Relaxed structures: ScZrCoGe2

The amount of Ti in ScZrCoGe2 was varied, by putting it in place of one Sc atom in cells of 30 and 20 atoms. In each cell the atoms and the lattice relaxed.

ScZrCoGe2 (C2/m), relaxed in r2SCAN+rVV10:
{"group": "C2/m", "cell": {"a": 9.99, "b": 3.955, "c": 9.53, "beta": 118.36}, "sites": [["Co", "4i", 0.223, 0.5, 0.3749], ["Ge", "4i", 0.017, 0.5, 0.8712], ["Ge", "4i", 0.1472, 0.5, 0.5748], ["Sc", "4i", 0.0025, 0, 0.3306], ["Zr", "4i", 0.183, 0, 0.0998]]}

ScZrCoGe2 (C2/m), relaxed in HSE06:
{"group": "C2/m", "cell": {"a": 9.958, "b": 3.982, "c": 9.498, "beta": 118.27}, "sites": [["Co", "4i", 0.2271, 0.5, 0.3812], ["Ge", "4i", 0.0166, 0.5, 0.8699], ["Ge", "4i", 0.1474, 0.5, 0.5768], ["Sc", "4i", 0.0046, 0, 0.3314], ["Zr", "4i", 0.1815, 0, 0.0981]]}

ScZrCoGe2 (C2/m), relaxed in HISS:
{"group": "C2/m", "cell": {"a": 9.903, "b": 3.977, "c": 9.461, "beta": 118.21}, "sites": [["Co", "4i", 0.2289, 0.5, 0.3833], ["Ge", "4i", 0.016, 0.5, 0.8701], ["Ge", "4i", 0.1468, 0.5, 0.5771], ["Sc", "4i", 0.006, 0, 0.3316], ["Zr", "4i", 0.182, 0, 0.0982]]}

Ti substituting for Sc in ScZrCoGe2 (C2/m), 16.7% Ti, relaxed in r2SCAN:
30
Lattice="4.9953 5.9213 0.0013 -4.9953 5.9213 -0.0013 -4.5047 0 8.3855" pbc="T T T"
Zr 1.38 3.962 0.843
Zr -3.626 5.921 0.85
Zr 1.38 7.881 0.843
Ge -0.777 1.938 1.116
Ge -0.758 5.921 1.058
Ge -0.777 9.905 1.116
Sc -1.452 3.96 2.772
Ti -6.433 5.921 2.788
Sc -1.452 7.883 2.772
Co -4.461 3.969 3.142
Co 0.55 5.921 3.109
Co -4.461 7.874 3.142
Ge -3.373 1.968 3.555
Ge -3.359 5.921 3.562
Ge -3.373 9.875 3.555
Ge -1.127 1.967 4.806
Ge -1.099 5.921 4.818
Ge -1.127 9.876 4.806
Co -5.042 5.921 5.194
Co -0.041 3.942 5.258
Co -0.041 7.901 5.258
Sc -3.04 3.939 5.616
Sc 1.95 5.921 5.599
Sc -3.04 7.904 5.616
Ge -3.758 1.969 7.322
Ge -3.776 5.921 7.289
Ge -3.758 9.873 7.322
Zr -5.889 3.921 7.548
Zr -5.889 7.922 7.548
Zr -0.899 5.921 7.555

Ti substituting for Sc in ScZrCoGe2 (C2/m), 16.7% Ti, relaxed in PBEsol:
30
Lattice="4.9573 5.8795 0.0132 -4.9573 5.8795 -0.0132 -4.4506 0 8.3206" pbc="T T T"
Zr 1.366 3.932 0.845
Zr -3.602 5.88 0.842
Zr 1.366 7.827 0.845
Ge -0.761 5.88 1.045
Ge -0.777 1.923 1.1
Ge -0.777 9.836 1.1
Sc -1.436 3.929 2.751
Ti -6.387 5.88 2.756
Sc -1.436 7.83 2.751
Co -4.419 3.941 3.089
Co 0.553 5.88 3.063
Co -4.419 7.819 3.089
Ge -3.338 1.954 3.526
Ge -3.319 5.88 3.534
Ge -3.338 9.805 3.526
Ge -1.11 1.951 4.77
Ge -1.078 5.88 4.781
Ge -1.11 9.808 4.77
Co -0.027 3.911 5.247
Co -4.987 5.88 5.176
Co -0.027 7.848 5.247
Sc -3 3.913 5.573
Sc 1.948 5.88 5.568
Sc -3 7.846 5.573
Ge -3.72 5.88 7.24
Ge -3.703 1.956 7.272
Ge -3.703 9.803 7.272
Zr -5.822 3.895 7.48
Zr -0.873 5.88 7.499
Zr -5.822 7.864 7.48

Ti substituting for Sc in ScZrCoGe2 (C2/m), 16.7% Ti, relaxed in r2SCAN+rVV10:
30
Lattice="4.9813 5.9035 0.0037 -4.9813 5.9035 -0.0037 -4.4881 0 8.3607" pbc="T T T"
Zr 1.377 3.95 0.842
Zr -3.613 5.904 0.846
Zr 1.377 7.857 0.842
Ge -0.774 1.932 1.112
Ge -0.755 5.904 1.055
Ge -0.774 9.875 1.112
Sc -1.447 3.947 2.763
Ti -6.417 5.904 2.777
Sc -1.447 7.86 2.763
Co -4.446 3.957 3.131
Co 0.551 5.904 3.099
Co -4.446 7.85 3.131
Ge -3.36 1.962 3.545
Ge -3.36 9.845 3.545
Ge -3.345 5.904 3.552
Ge -1.124 1.961 4.791
Ge -1.096 5.904 4.803
Ge -1.124 9.846 4.791
Co -0.039 3.93 5.246
Co -5.026 5.904 5.179
Co -0.039 7.877 5.246
Sc -3.028 3.927 5.6
Sc 1.948 5.904 5.586
Sc -3.028 7.88 5.6
Ge -3.744 1.964 7.301
Ge -3.762 5.904 7.268
Ge -3.744 9.844 7.301
Zr -5.87 3.909 7.524
Zr -0.895 5.904 7.532
Zr -5.87 7.898 7.524

Ti substituting for Sc in ScZrCoGe2 (C2/m), 16.7% Ti, relaxed in HSE06:
30
Lattice="4.9738 5.9318 0.0045 -4.9738 5.9318 -0.0045 -4.4801 0 8.3367" pbc="T T T"
Zr 1.371 3.969 0.826
Zr -3.605 5.932 0.833
Zr 1.371 7.895 0.826
Ge -0.772 1.94 1.122
Ge -0.746 5.932 1.062
Ge -0.772 9.924 1.122
Sc -1.429 3.971 2.762
Ti -6.379 5.932 2.774
Sc -1.429 7.893 2.762
Co -4.431 3.97 3.171
Co 0.55 5.932 3.157
Co -4.431 7.894 3.171
Ge -3.338 1.967 3.511
Ge -3.339 5.932 3.522
Ge -3.338 9.897 3.511
Ge -1.126 1.974 4.798
Ge -1.113 5.932 4.814
Ge -1.126 9.889 4.798
Co -5.032 5.932 5.113
Co -0.04 3.954 5.17
Co -0.04 7.91 5.17
Sc -3.043 3.941 5.577
Sc 1.933 5.932 5.566
Sc -3.043 7.922 5.577
Ge -3.757 5.932 7.237
Ge -3.745 1.972 7.272
Ge -3.745 9.891 7.272
Zr -5.859 3.926 7.515
Zr -0.89 5.932 7.526
Zr -5.859 7.937 7.515

Ti substituting for Sc in ScZrCoGe2 (C2/m), 16.7% Ti, relaxed in HISS:
30
Lattice="4.9441 5.9241 0.0033 -4.9441 5.9241 -0.0033 -4.4553 0 8.3048" pbc="T T T"
Zr 1.366 3.965 0.821
Zr -3.579 5.924 0.834
Zr 1.366 7.883 0.821
Ge -0.762 1.937 1.118
Ge -0.735 5.924 1.058
Ge -0.762 9.911 1.118
Sc -1.41 3.965 2.752
Ti -6.321 5.924 2.765
Sc -1.41 7.883 2.752
Co -4.397 3.964 3.176
Co 0.555 5.924 3.171
Co -4.397 7.884 3.176
Ge -3.314 1.964 3.496
Ge -3.317 5.924 3.508
Ge -3.314 9.884 3.496
Ge -1.123 1.974 4.78
Ge -1.117 5.924 4.798
Ge -1.123 9.874 4.78
Co -0.05 3.95 5.129
Co -5.018 5.924 5.075
Co -0.05 7.898 5.129
Sc 1.911 5.924 5.542
Sc -3.039 3.935 5.554
Sc -3.039 7.913 5.554
Ge -3.73 1.97 7.245
Ge -3.742 5.924 7.208
Ge -3.73 9.879 7.245
Zr -5.831 3.922 7.488
Zr -0.889 5.924 7.496
Zr -5.831 7.926 7.488

Ti substituting for Sc in ScZrCoGe2 (C2/m), 25% Ti, relaxed in r2SCAN:
20
Lattice="-4.9903 1.9666 -0.0069 4.9925 5.9053 0.0054 -0.4993 -1.9666 -8.3753" pbc="T T T"
Zr -4.112 -0.022 -7.528
Zr 0.874 1.994 -7.529
Ge -1.265 -0.036 -7.262
Ge -1.286 3.974 -7.285
Sc -1.951 1.977 -5.609
Ti 3.072 3.93 -5.585
Co 0.025 3.972 -5.266
Co 0.059 -0.03 -5.24
Ge 1.11 1.993 -4.82
Ge 1.174 5.881 -4.829
Ge -1.606 -0.011 -3.578
Ge -1.617 3.945 -3.579
Co -0.52 5.9 -3.187
Co -0.542 1.97 -3.112
Sc -3.531 1.976 -2.777
Sc 1.459 3.928 -2.774
Ge 0.743 1.966 -1.053
Ge 0.727 5.906 -1.087
Zr -1.385 3.927 -0.827
Zr 3.6 5.913 -0.84

Ti substituting for Sc in ScZrCoGe2 (C2/m), 25% Ti, relaxed in PBEsol:
20
Lattice="-4.9527 1.9525 -0.0205 4.9548 5.8629 0.0193 -0.5186 -1.9527 -8.3253" pbc="T T T"
Zr -4.109 -0.021 -7.488
Zr 0.839 1.979 -7.474
Ge -1.308 3.947 -7.251
Ge -1.287 -0.038 -7.227
Sc -1.951 1.964 -5.58
Ti 3.024 3.901 -5.54
Co 0.013 3.943 -5.258
Co 0.046 -0.031 -5.233
Ge 1.089 1.978 -4.784
Ge 1.157 5.839 -4.795
Ge -1.603 -0.012 -3.563
Ge -1.617 3.918 -3.564
Co -0.548 1.956 -3.067
Co -0.52 5.857 -3.143
Sc -3.51 1.961 -2.771
Sc 1.443 3.901 -2.753
Ge 0.729 5.864 -1.071
Ge 0.745 1.952 -1.039
Zr -1.372 3.899 -0.832
Zr 3.575 5.87 -0.831

Ti substituting for Sc in ScZrCoGe2 (C2/m), 25% Ti, relaxed in r2SCAN+rVV10:
20
Lattice="-4.9768 1.9606 -0.0092 4.979 5.8872 0.0078 -0.502 -1.9606 -8.3526" pbc="T T T"
Zr -4.103 -0.022 -7.509
Zr 0.87 1.988 -7.507
Ge -1.285 3.962 -7.266
Ge -1.264 -0.036 -7.243
Sc -1.948 1.971 -5.595
Ti 3.057 3.918 -5.569
Co 0.023 3.96 -5.252
Co 0.057 -0.03 -5.226
Ge 1.107 1.987 -4.806
Ge 1.171 5.863 -4.815
Ge -1.605 -0.011 -3.569
Ge -1.617 3.933 -3.57
Co -0.52 5.882 -3.178
Co -0.542 1.964 -3.103
Sc -3.522 1.97 -2.771
Sc 1.455 3.916 -2.765
Ge 0.724 5.888 -1.083
Ge 0.74 1.96 -1.05
Zr -1.384 3.915 -0.826
Zr 3.588 5.895 -0.837

Ti substituting for Sc in ScZrCoGe2 (C2/m), 25% Ti, relaxed in HSE06:
20
Lattice="-4.9701 1.9665 -0.0075 4.9738 5.9089 0.0073 -0.4994 -1.9689 -8.3351" pbc="T T T"
Zr -4.094 -0.024 -7.503
Zr 0.87 1.992 -7.504
Ge -1.257 -0.04 -7.216
Ge -1.278 3.976 -7.239
Sc -1.933 1.977 -5.577
Ti 3.081 3.932 -5.555
Co 0.068 -0.027 -5.164
Co 0.021 3.972 -5.193
Ge 1.123 2 -4.817
Ge 1.176 5.878 -4.825
Ge -1.613 -0.011 -3.542
Ge -1.619 3.944 -3.541
Co -0.536 1.967 -3.153
Co -0.527 5.902 -3.216
Sc -3.534 1.976 -2.767
Sc 1.437 3.929 -2.765
Ge 0.732 1.968 -1.055
Ge 0.72 5.908 -1.086
Zr -1.38 3.931 -0.811
Zr 3.583 5.916 -0.824

Ti substituting for Sc in ScZrCoGe2 (C2/m), 25% Ti, relaxed in HISS:
20
Lattice="-4.9439 1.9637 -0.0045 4.947 5.8989 0.0068 -0.4927 -1.9683 -8.2994" pbc="T T T"
Zr -4.065 -0.028 -7.469
Zr 0.875 1.985 -7.471
Ge -1.24 -0.043 -7.182
Ge -1.261 3.966 -7.205
Sc -1.909 1.971 -5.55
Ti 3.089 3.923 -5.532
Co 0.08 -0.027 -5.12
Co 0.023 3.963 -5.142
Ge 1.127 1.998 -4.799
Ge 1.177 5.865 -4.807
Ge -1.606 -0.011 -3.524
Ge -1.617 3.938 -3.518
Co -0.54 1.965 -3.164
Co -0.532 5.892 -3.224
Sc -3.528 1.971 -2.756
Sc 1.42 3.923 -2.754
Ge 0.719 1.965 -1.051
Ge 0.709 5.897 -1.08
Zr -1.379 3.925 -0.803
Zr 3.559 5.906 -0.819
